Orthorhombic Li2In2Ta3NbN8 from first principles

Li2In2Ta3NbN8 was modelled from LiBiTa2N4 (I-4m2; itself made from MgZrN2 by substitution) by replacing Bi by In, then replacing 25% of the Ta by Nb in an ordered pattern.

PBEsol: plane-wave DFT (Quantum ESPRESSO), gave the structure
SevenNet-0: machine-learned potential, relaxed for itself

Computing times, on virtual CPUs of a shared server
Method | k-points | One run
PBEsol (Quantum ESPRESSO) | 7×7×6 | 1.9 min on 16 CPUs
r2SCAN (VASP) | 7×7×6 | not given
SevenNet-0 | n/a | under 1 s on 1 CPU
One run is the wall time to compute the 16-atom cell from scratch, at fixed geometry with those k-points, plus any analysis of its bands, orbitals and charges, which differs between methods.

The density of states is a broadened average over interpolated bands, and can be 20% or more from the value at the Fermi level itself. A review of the runs doubts the density of states, as the average over energy may be far from the value at the Fermi level itself, and can even change the other way.

The crystal is orthorhombic (C222). Its primitive cell in extended XYZ format, in Å:
16
Lattice="-2.1821 -2.1821 4.4332 2.1821 2.1821 4.4332 -4.3589 4.3589 0" pbc="T T T"
Li -2.181 -0.001 2.217
Li -2.178 4.36 2.217
N -2.181 -0.001 4.389
N -2.178 4.36 4.496
N -4.351 4.324 2.163
N -2.187 2.214 6.596
N 0.001 2.181 4.477
N -4.36 2.178 4.371
N -4.324 4.351 6.704
N -2.214 2.187 2.271
Nb 0.001 2.181 2.217
Ta -4.36 2.178 2.217
Ta -0.075 0.075 0
Ta -2.104 2.104 4.433
In -4.332 4.332 4.433
In -2.206 2.206 0

Method | Formation energy (eV/atom) | Volume per atom (Å³) | Density of states within 0.4 eV of E_F (states/eV per atom)
PBEsol | −0.722 | 10.54 | 0.27
SevenNet-0 | −0.653 | 10.95 | n/a

It has no band gap in PBEsol, and the states at the Fermi level are mainly Ta d, Nb d and N p.

At 0 K, SevenNet-0 finds it unstable, with imaginary vibration at the zone centre (down to 41i cm⁻¹). Its PBEsol energy of mixing from LiInTa2N4 and LiInNb2N4 in the I-4m2 structure is −8 meV/atom.